Relaxed structures: CdZnO2

In CdZnO2, every Cd atom was replaced by Mg or Cu. Each began in the structure of CdZnO2, and the atoms and the lattice relaxed within its symmetry.

CuZnO2 (P3m1), spin-polarized, relaxed in PBE:
{"group": "P3m1", "cell": {"a": 3.229, "c": 15.937}, "sites": [["Cu", "1a", 0, 0, 0.1678], ["Cu", "1a", 0, 0, 0.4983], ["Cu", "1c", "2/3", "1/3", 0.3326], ["O", "1a", 0, 0, 0.0419], ["O", "1a", 0, 0, 0.3736], ["O", "1a", 0, 0, 0.7064], ["O", "1c", "2/3", "1/3", 0.2101], ["O", "1c", "2/3", "1/3", 0.5378], ["O", "1c", "2/3", "1/3", 0.8745], ["Zn", "1a", 0, 0, 0.8322], ["Zn", "1c", "2/3", "1/3", 0.0006], ["Zn", "1c", "2/3", "1/3", 0.6636]]}

CuZnO2 (P3m1), held on the lattice of CdZnO2, spin-polarized, relaxed in PBE (doubtful: a control may not isolate what it is meant to, or may not be quite as described):
{"group": "P3m1", "cell": {"a": 3.438, "c": 17.003}, "sites": [["Cu", "1a", 0, 0, 0.1482], ["Cu", "1a", 0, 0, 0.5765], ["Cu", "1c", "2/3", "1/3", 0.2737], ["O", "1a", 0, 0, 0.0296], ["O", "1a", 0, 0, 0.2733], ["O", "1a", 0, 0, 0.7382], ["O", "1c", "2/3", "1/3", 0.1526], ["O", "1c", "2/3", "1/3", 0.5866], ["O", "1c", "2/3", "1/3", 0.8853], ["Zn", "1a", 0, 0, 0.859], ["Zn", "1c", "2/3", "1/3", 0.0064], ["Zn", "1c", "2/3", "1/3", 0.7099]]}
